Relaxed structures: In6PAs2Sb3

Biaxial strain was applied to In6PAs2Sb3 in the (100) plane. Positive strain is tensile. Indices refer to the conventional cell of the ordered crystal (Cm). The atoms and the rest of the lattice relaxed, so that the only stress is the imposed one.

In6PAs2Sb3 (Cm), relaxed in r2SCAN (VASP):
{"group": "Cm", "cell": {"a": 5.873, "b": 5.861, "c": 18.284, "beta": 90.04}, "sites": [["As", "2a", 0.0149, 0, 0.0809], ["As", "2a", 0.0278, 0.5, 0.7546], ["In", "2a", 0.0115, 0.5, 0.3889], ["In", "2a", 0.0137, 0.5, 0.0984], ["In", "2a", 0.0251, 0, 0.7547], ["In", "2a", 0.4762, 0, 0.9057], ["In", "2a", 0.4875, 0, 0.6025], ["In", "2a", 0.4906, 0.5, 0.2419], ["P", "2a", 0.4772, 0, 0.2446], ["Sb", "2a", 0.011, 0, 0.4183], ["Sb", "2a", 0.4765, 0.5, 0.9329], ["Sb", "2a", 0.4879, 0.5, 0.5766]]}

In6PAs2Sb3 (Cm), relaxed in PBE (GPAW):
{"group": "Cm", "cell": {"a": 5.927, "b": 5.891, "c": 18.363, "beta": 90.08}, "sites": [["As", "2a", 0.0211, 0, 0.0801], ["As", "2a", 0.0588, 0.5, 0.7547], ["In", "2a", 0.0166, 0.5, 0.3889], ["In", "2a", 0.0197, 0.5, 0.0979], ["In", "2a", 0.0561, 0, 0.7548], ["In", "2a", 0.4613, 0, 0.9043], ["In", "2a", 0.4739, 0, 0.6034], ["In", "2a", 0.4762, 0.5, 0.2422], ["P", "2a", 0.4631, 0, 0.2446], ["Sb", "2a", 0.0158, 0, 0.4193], ["Sb", "2a", 0.4625, 0.5, 0.933], ["Sb", "2a", 0.4747, 0.5, 0.5767]]}

In6PAs2Sb3 (Cm), -1% biaxial strain in the (100) plane, relaxed in r2SCAN (VASP):
{"group": "Cm", "cell": {"a": 5.914, "b": 5.802, "c": 18.101, "beta": 90.07}, "sites": [["As", "2a", 0.0189, 0, 0.0806], ["As", "2a", 0.0412, 0.5, 0.7548], ["In", "2a", 0.018, 0.5, 0.3897], ["In", "2a", 0.0182, 0.5, 0.0977], ["In", "2a", 0.0396, 0, 0.7545], ["In", "2a", 0.4669, 0, 0.9058], ["In", "2a", 0.477, 0, 0.6023], ["In", "2a", 0.4882, 0.5, 0.2422], ["P", "2a", 0.4696, 0, 0.2446], ["Sb", "2a", 0.0169, 0, 0.4184], ["Sb", "2a", 0.4677, 0.5, 0.9322], ["Sb", "2a", 0.4777, 0.5, 0.5773]]}

In6PAs2Sb3 (Cm), -1% biaxial strain in the (100) plane, relaxed in PBE (GPAW):
{"group": "Cm", "cell": {"a": 5.973, "b": 5.832, "c": 18.18, "beta": 90.36}, "sites": [["As", "2a", 0.04, 0, 0.079], ["As", "2a", 0.0736, 0.5, 0.7555], ["In", "2a", 0.0309, 0.5, 0.3886], ["In", "2a", 0.0318, 0.5, 0.0964], ["In", "2a", 0.0713, 0, 0.755], ["In", "2a", 0.4476, 0, 0.9045], ["In", "2a", 0.4563, 0, 0.605], ["In", "2a", 0.4613, 0.5, 0.2416], ["P", "2a", 0.4524, 0, 0.2438], ["Sb", "2a", 0.0305, 0, 0.42], ["Sb", "2a", 0.4481, 0.5, 0.9335], ["Sb", "2a", 0.4562, 0.5, 0.5771]]}

In6PAs2Sb3 (Cm), -0.5% biaxial strain in the (100) plane, relaxed in r2SCAN (VASP):
{"group": "Cm", "cell": {"a": 5.894, "b": 5.831, "c": 18.193, "beta": 90.06}, "sites": [["As", "2a", 0.0159, 0, 0.0807], ["As", "2a", 0.0363, 0.5, 0.7547], ["In", "2a", 0.0145, 0.5, 0.3893], ["In", "2a", 0.0147, 0.5, 0.098], ["In", "2a", 0.0341, 0, 0.7545], ["In", "2a", 0.4721, 0, 0.9057], ["In", "2a", 0.4827, 0, 0.6023], ["In", "2a", 0.4881, 0.5, 0.2421], ["P", "2a", 0.4721, 0, 0.2446], ["Sb", "2a", 0.0139, 0, 0.4183], ["Sb", "2a", 0.4726, 0.5, 0.9326], ["Sb", "2a", 0.4831, 0.5, 0.577]]}

In6PAs2Sb3 (Cm), -0.5% biaxial strain in the (100) plane, relaxed in PBE (GPAW):
{"group": "Cm", "cell": {"a": 5.949, "b": 5.861, "c": 18.272, "beta": 90.15}, "sites": [["As", "2a", 0.0283, 0, 0.0797], ["As", "2a", 0.0671, 0.5, 0.7549], ["In", "2a", 0.024, 0.5, 0.389], ["In", "2a", 0.025, 0.5, 0.0975], ["In", "2a", 0.0649, 0, 0.7546], ["In", "2a", 0.4553, 0, 0.9041], ["In", "2a", 0.4641, 0, 0.604], ["In", "2a", 0.4696, 0.5, 0.2422], ["P", "2a", 0.4571, 0, 0.2444], ["Sb", "2a", 0.0231, 0, 0.4196], ["Sb", "2a", 0.4565, 0.5, 0.933], ["Sb", "2a", 0.4648, 0.5, 0.577]]}

In6PAs2Sb3 (Cm), +0.5% biaxial strain in the (100) plane, relaxed in r2SCAN (VASP):
{"group": "Cm", "cell": {"a": 5.857, "b": 5.89, "c": 18.375, "beta": 90.02}, "sites": [["As", "2a", 0.0127, 0, 0.081], ["As", "2a", 0.0219, 0.5, 0.7545], ["In", "2a", 0.008, 0.5, 0.3885], ["In", "2a", 0.0113, 0.5, 0.0987], ["In", "2a", 0.0197, 0, 0.755], ["In", "2a", 0.4797, 0, 0.9057], ["In", "2a", 0.4917, 0.5, 0.2417], ["In", "2a", 0.4931, 0, 0.6026], ["P", "2a", 0.4809, 0, 0.2447], ["Sb", "2a", 0.0077, 0, 0.4184], ["Sb", "2a", 0.4798, 0.5, 0.9332], ["Sb", "2a", 0.4934, 0.5, 0.5762]]}

In6PAs2Sb3 (Cm), +0.5% biaxial strain in the (100) plane, relaxed in PBE (GPAW):
{"group": "Cm", "cell": {"a": 5.908, "b": 5.92, "c": 18.456, "beta": 90.05}, "sites": [["As", "2a", 0.4502, 0, 0.2455], ["As", "2a", 0.4828, 0.5, 0.9196], ["In", "2a", 0.019, 0.5, 0.3969], ["In", "2a", 0.0203, 0, 0.7579], ["In", "2a", 0.0318, 0.5, 0.0954], ["In", "2a", 0.4531, 0.5, 0.245], ["In", "2a", 0.484, 0, 0.9017], ["In", "2a", 0.4886, 0, 0.6114], ["P", "2a", 0.0318, 0.5, 0.7553], ["Sb", "2a", 0.0181, 0, 0.4237], ["Sb", "2a", 0.0309, 0, 0.0667], ["Sb", "2a", 0.4894, 0.5, 0.5809]]}

In6PAs2Sb3 (Cm), +1% biaxial strain in the (100) plane, relaxed in r2SCAN (VASP):
{"group": "Cm", "cell": {"a": 5.845, "b": 5.919, "c": 18.467, "beta": 90.01}, "sites": [["As", "2a", 0.0118, 0, 0.081], ["As", "2a", 0.017, 0.5, 0.7544], ["In", "2a", 0.0058, 0.5, 0.3881], ["In", "2a", 0.0101, 0.5, 0.0989], ["In", "2a", 0.0149, 0, 0.755], ["In", "2a", 0.4828, 0, 0.9056], ["In", "2a", 0.493, 0.5, 0.2416], ["In", "2a", 0.496, 0, 0.6028], ["P", "2a", 0.4841, 0, 0.2448], ["Sb", "2a", 0.0056, 0, 0.4185], ["Sb", "2a", 0.4827, 0.5, 0.9336], ["Sb", "2a", 0.4962, 0.5, 0.5758]]}

In6PAs2Sb3 (Cm), +1% biaxial strain in the (100) plane, relaxed in PBE (GPAW):
{"group": "Cm", "cell": {"a": 5.894, "b": 5.95, "c": 18.548, "beta": 90.02}, "sites": [["As", "2a", 0.0144, 0, 0.0805], ["As", "2a", 0.042, 0.5, 0.7545], ["In", "2a", 0.0064, 0.5, 0.3883], ["In", "2a", 0.0129, 0.5, 0.0985], ["In", "2a", 0.0391, 0, 0.7551], ["In", "2a", 0.4732, 0, 0.9048], ["In", "2a", 0.4831, 0.5, 0.242], ["In", "2a", 0.4878, 0, 0.6029], ["P", "2a", 0.473, 0, 0.2448], ["Sb", "2a", 0.0058, 0, 0.4191], ["Sb", "2a", 0.4737, 0.5, 0.9337], ["Sb", "2a", 0.4885, 0.5, 0.5759]]}

In6PAs2Sb3 (Cm), +1% biaxial strain in the (100) plane, other dimensions held, relaxed in r2SCAN (VASP):
{"group": "Cm", "cell": {"a": 5.874, "b": 5.919, "c": 18.467, "beta": 90.05}, "sites": [["As", "2a", 0.0124, 0, 0.0808], ["As", "2a", 0.023, 0.5, 0.7545], ["In", "2a", 0.0073, 0.5, 0.3882], ["In", "2a", 0.0107, 0.5, 0.099], ["In", "2a", 0.0212, 0, 0.7549], ["In", "2a", 0.4803, 0, 0.9054], ["In", "2a", 0.4911, 0.5, 0.2416], ["In", "2a", 0.4929, 0, 0.6029], ["P", "2a", 0.4803, 0, 0.2448], ["Sb", "2a", 0.0071, 0, 0.4185], ["Sb", "2a", 0.4804, 0.5, 0.9335], ["Sb", "2a", 0.4932, 0.5, 0.5758]]}

In6PAs2Sb3 (Cm), +1% biaxial strain in the (100) plane, other dimensions held, relaxed in PBE (GPAW):
{"group": "Cm", "cell": {"a": 5.927, "b": 5.95, "c": 18.548, "beta": 90.08}, "sites": [["As", "2a", 0.4563, 0, 0.2454], ["As", "2a", 0.4854, 0.5, 0.9197], ["In", "2a", 0.0137, 0.5, 0.397], ["In", "2a", 0.0155, 0, 0.7581], ["In", "2a", 0.0282, 0.5, 0.0952], ["In", "2a", 0.459, 0.5, 0.2448], ["In", "2a", 0.4866, 0, 0.9015], ["In", "2a", 0.493, 0, 0.6117], ["P", "2a", 0.0278, 0.5, 0.7553], ["Sb", "2a", 0.0131, 0, 0.4241], ["Sb", "2a", 0.0276, 0, 0.0664], ["Sb", "2a", 0.4938, 0.5, 0.5808]]}
